Crystal record: CaTi2In3Ga (Fmm2)

This crystal was derived from CaTi2Ga4 (I4/mmm) by replacing 75% of the Ga by In in an ordered pattern.

Method
Our DFT code relaxed the cell in r2SCAN, with our DFT code's soft PAW datasets, plane waves to 500 eV, Gaussian smearing of 0.1 eV. A copy was also relaxed with PBEsol (our DFT code) and the machine-learned potential PET-OMat-S.

Computing times, on virtual CPUs of a shared AMD EPYC server
Method | k-points | One run
r2SCAN (our DFT code) | 8×8×8 | 97 s on 1 CPU
PBEsol (our DFT code) | 8×8×8 | 73 s on 1 CPU
SCAN+rVV10 (VASP) | 8×8×8 | not given
PET-OMat-S | n/a | under 1 s on 1 CPU
One run is the wall time to compute the 7-atom cell from scratch, at fixed geometry with those k-points, plus any analysis of its bands, orbitals and charges, which differs between methods.

The density of states is a broadened average over interpolated bands, and can be 20% or more from the value at the Fermi level itself.

Structure
The crystal is orthorhombic (Fmm2). Its primitive cell in JSON:
{"lattice_angstrom": [[-3.6816, 3.6816, 2.7842], [3.6816, -3.6816, 2.7842], [3.5903, 3.5903, -2.7842]], "species": ["Ca", "Ti", "Ti", "In", "In", "In", "Ga"], "fractional": [[0.0072, 0.9928, 0.0], [0.7493, 0.2507, 0.5], [0.2493, 0.7507, 0.5], [0.3015, 0.3096, 0.611], [0.6904, 0.6985, 0.389], [0.7124, 0.2876, 0.0], [0.2899, 0.7101, 0.0]]}

Properties
Formation energy (eV/atom): r2SCAN gives −0.360, PBEsol gives −0.325, PET-OMat-S gives −0.277
Volume per atom (Å³): r2SCAN gives 21.03, PBEsol gives 20.43, PET-OMat-S gives 21.40
Bulk modulus (GPa): r2SCAN gives 78, PBEsol gives 79, PET-OMat-S gives 65
Density of states within 0.4 eV of E_F (states/eV per atom): r2SCAN gives 0.76, PBEsol gives 0.81
Shear modulus (GPa): r2SCAN gives 46, PBEsol gives 46, PET-OMat-S gives 35

It has no band gap in r2SCAN, and the states at the Fermi level are mainly Ti d.

Stability
At 0 K, PBEsol finds no imaginary vibration at the zone centre. Its r2SCAN energy of mixing from CaTi2Ga4 and CaTi2In4 in the I4/mmm structure is +18 meV/atom.